Relaxed structures: Hf2Ti2NbN5

One point defect at a time was put into Hf2Ti2NbN5: N vacancy (site 5 of 5); Hf-on-Nb antisite; Hf vacancy (site 1 of 2). The perfect cell has 50 atoms. Its lattice was held, and the atoms relaxed.

A neutral N vacancy (site 5 of 5) in Hf2Ti2NbN5 (Imm2), 50-atom cell, relaxed in PBEsol:
49
Lattice="-6.1733 4.3803 0 -4.63 -2.1901 -7.735 -4.63 -2.1901 7.735" pbc="T T T"
Hf -4.625 -2.187 -7.706
Nb -6.241 -0.065 -6.177
Nb -9.24 0 -6.186
N -6.168 -2.222 -6.128
N -9.264 2.216 -6.117
Ti -10.806 2.163 -4.66
Ti -7.667 -2.18 -4.608
N -7.729 0.01 -4.63
N -9.26 -2.19 -3.084
N -6.16 -2.188 -3.102
Hf -9.26 -0.011 -3.122
Hf -6.174 0.009 -3.12
N -9.266 2.182 -3.094
Ti -7.705 -2.172 -1.562
N -4.63 0 -1.567
Ti -4.65 -2.155 -1.535
N -10.8 0.006 -1.546
N -7.716 0.008 -1.542
N -1.544 -0.008 -1.542
Ti -7.717 2.19 -1.535
Ti -4.61 2.155 -1.535
N -6.179 -2.201 -0.084
N -9.259 2.184 -0.063
N -6.174 2.196 -0.063
N -9.26 -2.19 -0.03
Hf -12.347 0 0.029
Hf -9.265 -0.003 0.029
Hf -6.178 0 0.011
Hf -3.082 0 0.011
Nb -4.65 -2.19 1.549
Nb -7.649 -2.125 1.558
N -10.799 -0.026 1.618
N -7.722 0.032 1.607
Nb -7.717 2.19 1.566
N -9.26 -2.19 3.053
N -6.161 -2.2 3.105
Ti -12.347 0 3.067
Ti -9.257 0.027 3.075
Ti -6.223 -0.011 3.127
N -9.265 2.203 3.087
N -6.168 2.178 3.087
Hf -7.716 -2.199 4.615
Hf -4.63 -2.179 4.613
N -10.797 0.008 4.641
N -7.73 -0.002 4.633
Hf -7.717 2.19 4.624
Ti -6.184 -0.018 6.173
N -9.263 2.184 6.189
N -7.711 0.011 7.651

A neutral Hf-on-Nb antisite in Hf2Ti2NbN5 (Imm2), 50-atom cell, relaxed in PBEsol:
50
Lattice="-6.1733 4.3803 0 -4.63 -2.1901 -7.735 -4.63 -2.1901 7.735" pbc="T T T"
Hf -4.63 -2.19 -7.709
N -6.17 -2.205 -6.119
N -9.263 2.205 -6.119
Ti -4.63 -2.19 -4.644
Ti -7.707 -2.146 -4.639
N -10.799 0.015 -4.621
N -7.717 0 -4.646
N -4.635 -0.015 -4.621
Ti -7.726 2.146 -4.639
N -6.176 -2.189 -3.098
Hf -9.261 -0.002 -3.101
Hf -6.173 0.002 -3.101
N -9.257 2.189 -3.098
Ti -7.705 -2.2 -1.556
Ti -4.63 -2.19 -1.591
Ti -7.728 2.2 -1.556
N -13.89 0 -1.545
N -10.802 -0.005 -1.541
N -7.717 0 -1.546
N -4.631 0.005 -1.541
N -1.543 0 -1.545
N -9.27 -2.197 -0.082
N -6.164 2.197 -0.082
N -6.174 -2.192 -0.05
Hf -12.358 -0.021 0.016
Hf -9.254 -0.015 0.015
Hf -6.179 0.015 0.015
Hf -3.075 0.021 0.016
N -9.259 2.192 -0.05
Nb -10.776 -2.18 1.569
Nb -7.761 -2.163 1.56
Hf -4.63 -2.19 1.554
N -10.805 0.011 1.605
N -7.717 0 1.608
N -4.628 -0.011 1.605
Nb -7.672 2.163 1.56
Nb -4.657 2.18 1.569
N -6.176 -2.193 3.086
Ti -9.249 -0.034 3.087
Ti -6.184 0.034 3.087
N -9.257 2.193 3.086
Hf -7.715 -2.192 4.625
Hf -4.63 -2.19 4.643
N -10.801 -0.001 4.632
N -7.717 0 4.637
N -4.633 0.001 4.632
Hf -7.719 2.192 4.625
Ti -9.262 0.008 6.161
Ti -6.171 -0.008 6.161
N -7.717 0 7.685

A neutral Hf vacancy (site 1 of 2) in Hf2Ti2NbN5 (Imm2), 50-atom cell, relaxed in PBEsol:
49
Lattice="-6.1733 4.3803 0 -4.63 -2.1901 -7.735 -4.63 -2.1901 7.735" pbc="T T T"
Nb -6.112 -0.072 -6.197
Nb -9.321 0.072 -6.197
N -6.184 -2.185 -6.12
N -9.25 2.185 -6.12
Ti -4.63 -2.19 -4.757
N -10.785 0.002 -4.651
N -7.717 0 -4.677
N -4.648 -0.002 -4.651
N -9.274 -2.188 -3.074
N -6.176 -2.192 -3.101
Hf -9.246 0.015 -3.106
Hf -6.188 -0.015 -3.106
N -9.257 2.192 -3.101
N -6.16 2.188 -3.074
Ti -4.63 -2.19 -1.564
N -13.849 -0.003 -1.58
N -1.584 0.003 -1.58
Ti -7.791 -2.258 -1.492
Ti -10.739 -2.228 -1.533
N -10.809 -0.006 -1.536
N -7.717 0 -1.534
N -4.624 0.006 -1.536
Ti -4.695 2.228 -1.533
Ti -7.643 2.258 -1.492
N -9.267 -2.191 -0.054
N -6.186 -2.216 -0.062
N -9.248 2.216 -0.062
N -6.167 2.191 -0.054
Hf -12.419 -0.007 0.013
Hf -9.268 0.043 0.035
Hf -6.166 -0.043 0.035
Hf -3.015 0.007 0.013
Nb -7.773 -2.267 1.522
Nb -7.661 2.267 1.522
Nb -4.63 -2.19 1.569
N -10.82 -0.028 1.594
N -7.717 0 1.61
N -4.613 0.028 1.594
N -6.176 -2.194 3.094
Ti -6.169 -0.053 3.073
Ti -12.282 0.033 3.121
Ti -3.151 -0.033 3.121
Ti -9.265 0.053 3.073
N -9.257 2.194 3.094
Hf -7.748 -2.189 4.595
N -7.717 0 4.645
Hf -7.685 2.189 4.595
Hf -4.63 -2.19 4.711
N -7.717 0 7.681
